Relaxed structures: MnN2O2

In MnN2O2, every O atom was replaced by S or Se. Each began in the structure of MnN2O2, and the atoms and the lattice relaxed within its symmetry.

MnN2O2 (P-3m1), spin-polarized, unstable to distortion according to a learned potential, relaxed in rev-vdW-DF2 (VASP):
{"group": "P-3m1", "cell": {"a": 2.92, "c": 8.359}, "sites": [["Mn", "1a", 0, 0, 0], ["N", "2c", 0, 0, 0.4336], ["O", "2d", "1/3", "2/3", 0.8888]]}

MnN2S2 (P-3m1), spin-polarized, unstable to distortion according to a learned potential, relaxed in rev-vdW-DF2 (VASP):
{"group": "P-3m1", "cell": {"a": 3.3, "c": 9.733}, "sites": [["Mn", "1a", 0, 0, 0], ["N", "2c", 0, 0, 0.4429], ["S", "2d", "1/3", "2/3", 0.8631]]}
